Relaxed structures: Li2TlGaSe4

Shear strain was applied to Li2TlGaSe4 between [001] and [110]. The strain is the decrease of the right angle between them, in hundredths of a radian. Indices refer to the conventional cell of the ordered crystal (I-42m). On the tetragonal axes of the simpler crystal in which Tl and Ga aren't told apart, [001] is of the type <001> and [110] is of the type <100>. Only the atoms relaxed in the strained cells.

Li2TlGaSe4 (I-42m), relaxed in PBEsol (GPAW):
{"group": "I-42m", "cell": {"a": 5.763, "c": 11.957}, "sites": [["Ga", "2a", 0, 0, 0], ["Li", "4d", 0, 0.5, 0.25], ["Se", "8i", 0.2313, 0.2313, 0.8724], ["Tl", "2b", 0, 0, 0.5]]}

Li2TlGaSe4 (I-42m), relaxed in r2SCAN (VASP):
{"group": "I-42m", "cell": {"a": 5.786, "c": 11.95}, "sites": [["Ga", "2a", 0, 0, 0], ["Li", "4d", 0, 0.5, 0.25], ["Se", "8i", 0.2294, 0.2294, 0.8727], ["Tl", "2b", 0, 0, 0.5]]}

Li2TlGaSe4 (I-42m), +1.5% shear strain between [001] and [110], relaxed in HSE06 (VASP):
{"group": "Cm", "cell": {"a": 8.165, "b": 8.165, "c": 7.21, "beta": 123.62}, "sites": [["Ga", "2a", 0.2502, 0, 0.5], ["Li", "4b", 0.2481, 0.2504, 0.0001], ["Se", "2a", 0.3571, 0, 0.2473], ["Se", "2a", 0.3953, 0.5, 0.2476], ["Se", "4b", 0.3757, 0.2309, 0.7525], ["Tl", "2a", 0.2499, 0.5, 0.5]]}

Li2TlGaSe4 (I-42m), +1.5% shear strain between [001] and [110], relaxed in PBEsol (GPAW):
{"group": "Cm", "cell": {"a": 8.149, "b": 8.149, "c": 7.185, "beta": 123.68}, "sites": [["Ga", "2a", 0.2507, 0, 0.5], ["Li", "4b", 0.2473, 0.2504, 0.0001], ["Se", "2a", 0.3567, 0, 0.2447], ["Se", "2a", 0.3941, 0.5, 0.2446], ["Se", "4b", 0.3767, 0.2313, 0.7553], ["Tl", "2a", 0.2506, 0.5, 0.5]]}

Li2TlGaSe4 (I-42m), +1.5% shear strain between [001] and [110], relaxed in r2SCAN (VASP):
{"group": "Cm", "cell": {"a": 8.184, "b": 8.183, "c": 7.191, "beta": 123.82}, "sites": [["Ga", "2a", 0.2506, 0, 0.5], ["Li", "4b", 0.2475, 0.2511, 0.0001], ["Se", "2a", 0.3547, 0, 0.245], ["Se", "2a", 0.3962, 0.5, 0.2457], ["Se", "4b", 0.3766, 0.2294, 0.7546], ["Tl", "2a", 0.2502, 0.5, 0.5]]}

Li2TlGaSe4 (I-42m), +3% shear strain between [001] and [110], relaxed in HSE06 (VASP):
{"group": "Cm", "cell": {"a": 8.166, "b": 8.165, "c": 7.16, "beta": 123.03}, "sites": [["Ga", "2a", 0.2505, 0, 0.4999], ["Li", "4b", 0.246, 0.2507, 0.0003], ["Se", "2a", 0.3596, 0, 0.2472], ["Se", "2a", 0.3979, 0.5, 0.2475], ["Se", "4b", 0.375, 0.2309, 0.7524], ["Tl", "2a", 0.2501, 0.5, 0.5]]}

Li2TlGaSe4 (I-42m), +3% shear strain between [001] and [110], relaxed in PBEsol (GPAW):
{"group": "Cm", "cell": {"a": 8.15, "b": 8.149, "c": 7.135, "beta": 123.09}, "sites": [["Ga", "2a", 0.2513, 0, 0.4999], ["Li", "4b", 0.2447, 0.2509, 0.0003], ["Se", "2a", 0.3597, 0, 0.2445], ["Se", "2a", 0.397, 0.5, 0.2444], ["Se", "4b", 0.3757, 0.2313, 0.7553], ["Tl", "2a", 0.2512, 0.5, 0.5]]}

Li2TlGaSe4 (I-42m), +3% shear strain between [001] and [110], relaxed in r2SCAN (VASP):
{"group": "Cm", "cell": {"a": 8.184, "b": 8.183, "c": 7.14, "beta": 123.23}, "sites": [["Ga", "2a", 0.2505, 0, 0.4999], ["Li", "4b", 0.2458, 0.2508, 0.0003], ["Se", "2a", 0.3571, 0, 0.245], ["Se", "2a", 0.3984, 0.5, 0.2453], ["Se", "4b", 0.3761, 0.2294, 0.7545], ["Tl", "2a", 0.2501, 0.5, 0.5]]}

Li2TlGaSe4 (I-42m), +4.5% shear strain between [001] and [110], relaxed in HSE06 (VASP):
{"group": "Cm", "cell": {"a": 8.167, "b": 8.165, "c": 7.109, "beta": 122.44}, "sites": [["Ga", "2a", 0.2506, 0, 0.4999], ["Li", "4b", 0.2442, 0.2511, 0.0006], ["Se", "2a", 0.3618, 0, 0.2469], ["Se", "2a", 0.4002, 0.5, 0.2474], ["Se", "4b", 0.3745, 0.2309, 0.7524], ["Tl", "2a", 0.2499, 0.5, 0.5]]}

Li2TlGaSe4 (I-42m), +4.5% shear strain between [001] and [110], relaxed in PBEsol (GPAW):
{"group": "Cm", "cell": {"a": 8.151, "b": 8.149, "c": 7.084, "beta": 122.5}, "sites": [["Ga", "2a", 0.2518, 0, 0.4998], ["Li", "4b", 0.2421, 0.2513, 0.0007], ["Se", "2a", 0.3626, 0, 0.2443], ["Se", "2a", 0.3999, 0.5, 0.244], ["Se", "4b", 0.3748, 0.2313, 0.7552], ["Tl", "2a", 0.2518, 0.5, 0.5]]}

Li2TlGaSe4 (I-42m), +4.5% shear strain between [001] and [110], relaxed in r2SCAN (VASP):
{"group": "Cm", "cell": {"a": 8.185, "b": 8.183, "c": 7.09, "beta": 122.64}, "sites": [["Ga", "2a", 0.2506, 0, 0.4999], ["Li", "4b", 0.2446, 0.2522, 0.0008], ["Se", "2a", 0.3587, 0, 0.244], ["Se", "2a", 0.4008, 0.5, 0.2459], ["Se", "4b", 0.3758, 0.2295, 0.7544], ["Tl", "2a", 0.2492, 0.5, 0.4999]]}
